RuNi3Si8 (C2/m)

This crystal was modelled from RuCo3Si8 (C2/m; itself made from CoSi2 by substitution) by replacing Co by Ni.

Method
We optimised the atoms and lattice with plane-wave PBEsol in VASP, keeping the symmetry.

Computing times, on virtual CPUs of a shared server
Method | k-points | One run
PBEsol (VASP) | 9×9×5 | 3.2 min on 4 CPUs
One run is the wall time to compute the 12-atom cell from scratch, at fixed geometry with those k-points, plus any analysis of its bands, orbitals and charges, which differs between methods.

The density of states is a broadened average over interpolated bands, and can be 20% or more from the value at the Fermi level itself. The properties listed below are for a state with no moment on Ni.

Structure
{"space_group": "C2/m (No. 12)", "abc_angstrom": [12.819, 3.821, 6.677], "angles": [90, 99.94, 90], "sites": [["Si", "4i", 0.1839, 0, 0.0603], ["Si", "4i", 0.0679, 0, 0.6993], ["Si", "4i", 0.3081, 0, 0.4362], ["Si", "4i", 0.5617, 0, 0.1802], ["Ni", "2a", 0, 0, 0], ["Ni", "4i", 0.7462, 0, 0.2407], ["Ru", "2d", 0, 0.5, 0.5]]}

Properties
Method | Formation energy (eV/atom) | Volume per atom (Å³) | Density of states within 0.4 eV of E_F (states/eV per atom)
PBEsol | −0.464 | 13.42 | 0.22

It has no band gap in PBEsol. The tight-binding model GFN1-xTB has no result, as it relaxes the crystal to another structure. The machine-learned potential SevenNet-l3i5 has no result, as it relaxes the parent to another structure.